Relaxed structures: AcHgO6I

One point defect at a time was put into AcHgO6I: Hg interstitial; H interstitial; F interstitial. The perfect cell has 27 atoms. Its lattice was held, and the atoms relaxed.

AcHgO6I (P312), relaxed in PBEsol:
{"group": "P312", "cell": {"a": 5.626, "c": 5.101}, "sites": [["Ac", "1d", "1/3", "2/3", 0.5], ["Hg", "1a", 0, 0, 0], ["I", "1e", "2/3", "1/3", 0], ["O", "6l", 0.3921, 0.0564, 0.7847]]}

A neutral Hg interstitial in AcHgO6I (P312), 27-atom cell, relaxed in r2SCAN:
{"group": "R32", "cell": {"a": 9.776, "c": 15.367}, "sites": [["Ac", "9d", 0, 0.3358, 0], ["Hg", "3a", 0, 0, 0], ["Hg", "3b", 0, 0, 0.5], ["Hg", "6c", 0, 0, 0.1832], ["I", "9e", 0, 0.6721, 0.5], ["O", "18f", 0.0728, 0.5712, 0.5731], ["O", "18f", 0.0784, 0.8457, 0.577], ["O", "18f", 0.0838, 0.5547, 0.8942]]}

A neutral Hg interstitial in AcHgO6I (P312), 27-atom cell, relaxed in PBEsol:
{"group": "R32", "cell": {"a": 9.744, "c": 15.303}, "sites": [["Ac", "9d", 0, 0.3347, 0], ["Hg", "3a", 0, 0, 0], ["Hg", "3b", 0, 0, 0.5], ["Hg", "6c", 0, 0, 0.1852], ["I", "9e", 0, 0.6714, 0.5], ["O", "18f", 0.079, 0.5719, 0.573], ["O", "18f", 0.0832, 0.8487, 0.5764], ["O", "18f", 0.0846, 0.5571, 0.8984]]}

A neutral H interstitial in AcHgO6I (P312), 27-atom cell, spin-polarized, relaxed in r2SCAN:
{"group": "R32", "cell": {"a": 9.776, "c": 15.367}, "sites": [["Ac", "9d", 0, 0.3567, 0], ["H", "3a", 0, 0, 0], ["Hg", "3b", 0, 0, 0.5], ["Hg", "6c", 0, 0, 0.121], ["I", "9e", 0, 0.6638, 0.5], ["O", "18f", 0.07, 0.5596, 0.5767], ["O", "18f", 0.0736, 0.8382, 0.5776], ["O", "18f", 0.0936, 0.8638, 0.2221]]}

A neutral H interstitial in AcHgO6I (P312), 27-atom cell, spin-polarized, relaxed in PBEsol:
{"group": "R32", "cell": {"a": 9.744, "c": 15.303}, "sites": [["Ac", "9d", 0, 0.3557, 0], ["H", "3a", 0, 0, 0], ["Hg", "3b", 0, 0, 0.5], ["Hg", "6c", 0, 0, 0.1207], ["I", "9e", 0, 0.6642, 0.5], ["O", "18f", 0.0703, 0.5585, 0.5775], ["O", "18f", 0.0752, 0.8403, 0.5784], ["O", "18f", 0.0944, 0.8652, 0.2232]]}

A neutral F interstitial in AcHgO6I (P312), 27-atom cell, spin-polarized, relaxed in r2SCAN:
{"group": "R32", "cell": {"a": 9.776, "c": 15.367}, "sites": [["Ac", "9d", 0, 0.3215, 0], ["F", "3a", 0, 0, 0], ["Hg", "3b", 0, 0, 0.5], ["Hg", "6c", 0, 0, 0.154], ["I", "9e", 0, 0.6757, 0.5], ["O", "18f", 0.0731, 0.5785, 0.5748], ["O", "18f", 0.0731, 0.85, 0.578], ["O", "18f", 0.0829, 0.5507, 0.8899]]}

A neutral F interstitial in AcHgO6I (P312), 27-atom cell, spin-polarized, relaxed in PBEsol:
{"group": "R32", "cell": {"a": 9.744, "c": 15.303}, "sites": [["Ac", "9d", 0, 0.3217, 0], ["F", "3a", 0, 0, 0], ["Hg", "3b", 0, 0, 0.5], ["Hg", "6c", 0, 0, 0.1545], ["I", "9e", 0, 0.6753, 0.5], ["O", "18f", 0.0744, 0.5773, 0.5753], ["O", "18f", 0.0753, 0.8516, 0.5785], ["O", "18f", 0.084, 0.5509, 0.8916]]}
